Relaxed structures: MnFePt2Ni4

In MnFePt2Ni4, one Fe atom in 4 was replaced by Al or Zn. All runs used one cell of 32 atoms, in which the atoms and the lattice relaxed.

MnFePt2Ni4 (C2/m), spin-polarized, relaxed in r2SCAN:
{"group": "C2/m", "cell": {"a": 5.414, "b": 5.414, "c": 7.335, "beta": 111.64}, "sites": [["Fe", "2a", 0, 0, 0], ["Mn", "2b", 0, 0.5, 0], ["Ni", "8j", 0.1326, 0.2499, 0.7653], ["Pt", "4i", 0.2497, 0, 0.4993]]}

MnFePt2Ni4 (started in C2/m), spin-polarized, relaxed in PBEsol (doubtful: it relaxed to a cell whose proportions differ from the given one's by over 8%):
{"group": "Fmmm", "cell": {"a": 5.3, "b": 5.301, "c": 13.788}, "sites": [["Fe", "4a", 0, 0, 0], ["Mn", "4b", 0, 0, 0.5], ["Ni", "16j", 0.25, 0.25, 0.1166], ["Pt", "8i", 0, 0, 0.25]]}

Al substituting for Fe in MnFePt2Ni4 (C2/m), 1 in 4, spin-polarized, relaxed in r2SCAN:
{"group": "C2/m", "cell": {"a": 10.832, "b": 10.831, "c": 7.328, "beta": 111.68}, "sites": [["Al", "2a", 0, 0, 0], ["Fe", "2b", 0, 0.5, 0], ["Fe", "4e", 0.25, 0.25, 0], ["Mn", "4g", 0, 0.2487, 0], ["Mn", "4i", 0.2487, 0, 0.9995], ["Ni", "8j", 0.0669, 0.3754, 0.7668], ["Ni", "8j", 0.0676, 0.1266, 0.7638], ["Ni", "8j", 0.1833, 0.3751, 0.2339], ["Ni", "8j", 0.1858, 0.1261, 0.2355], ["Pt", "4i", 0.1245, 0, 0.497], ["Pt", "4i", 0.1245, 0.5, 0.4987], ["Pt", "8j", 0.125, 0.2502, 0.4997]]}

Al substituting for Fe in MnFePt2Ni4 (C2/m), 1 in 4, spin-polarized, relaxed in PBEsol (doubtful: it relaxed to a cell whose proportions differ from the given one's by over 8%):
{"group": "C2/m", "cell": {"a": 10.627, "b": 10.627, "c": 7.368, "beta": 111.14}, "sites": [["Al", "2a", 0, 0, 0], ["Fe", "2b", 0, 0.5, 0], ["Fe", "4e", 0.25, 0.25, 0], ["Mn", "4g", 0, 0.2493, 0], ["Mn", "4i", 0.2492, 0, 0], ["Ni", "8j", 0.0671, 0.3754, 0.7683], ["Ni", "8j", 0.0677, 0.1262, 0.7651], ["Ni", "8j", 0.1828, 0.3752, 0.2321], ["Ni", "8j", 0.1852, 0.1261, 0.2344], ["Pt", "4i", 0.1246, 0.5, 0.4991], ["Pt", "4i", 0.1248, 0, 0.4982], ["Pt", "8j", 0.1248, 0.2502, 0.4994]]}

Zn substituting for Fe in MnFePt2Ni4 (C2/m), 1 in 4, spin-polarized, relaxed in r2SCAN:
{"group": "C2/m", "cell": {"a": 10.825, "b": 10.822, "c": 7.345, "beta": 111.61}, "sites": [["Fe", "2b", 0, 0.5, 0], ["Fe", "4e", 0.25, 0.25, 0], ["Mn", "4g", 0, 0.2473, 0], ["Mn", "4i", 0.2475, 0, 0.9999], ["Ni", "8j", 0.0676, 0.375, 0.7673], ["Ni", "8j", 0.0698, 0.1287, 0.7614], ["Ni", "8j", 0.184, 0.3747, 0.2341], ["Ni", "8j", 0.1887, 0.1281, 0.2371], ["Pt", "4i", 0.1239, 0, 0.4948], ["Pt", "4i", 0.1242, 0.5, 0.4977], ["Pt", "8j", 0.1246, 0.2503, 0.4981], ["Zn", "2a", 0, 0, 0]]}

Zn substituting for Fe in MnFePt2Ni4 (C2/m), 1 in 4, spin-polarized, relaxed in PBEsol (doubtful: it relaxed to a cell whose proportions differ from the given one's by over 8%):
{"group": "C2/m", "cell": {"a": 10.629, "b": 10.629, "c": 7.365, "beta": 111.15}, "sites": [["Fe", "2b", 0, 0.5, 0], ["Fe", "4e", 0.25, 0.25, 0], ["Mn", "4g", 0, 0.2474, 0], ["Mn", "4i", 0.2476, 0, 0.0004], ["Ni", "8j", 0.067, 0.3756, 0.769], ["Ni", "8j", 0.0686, 0.1272, 0.7638], ["Ni", "8j", 0.1826, 0.3755, 0.2317], ["Ni", "8j", 0.1865, 0.1271, 0.2354], ["Pt", "4i", 0.1245, 0.5, 0.4989], ["Pt", "4i", 0.1246, 0, 0.4973], ["Pt", "8j", 0.1248, 0.2503, 0.4993], ["Zn", "2a", 0, 0, 0]]}
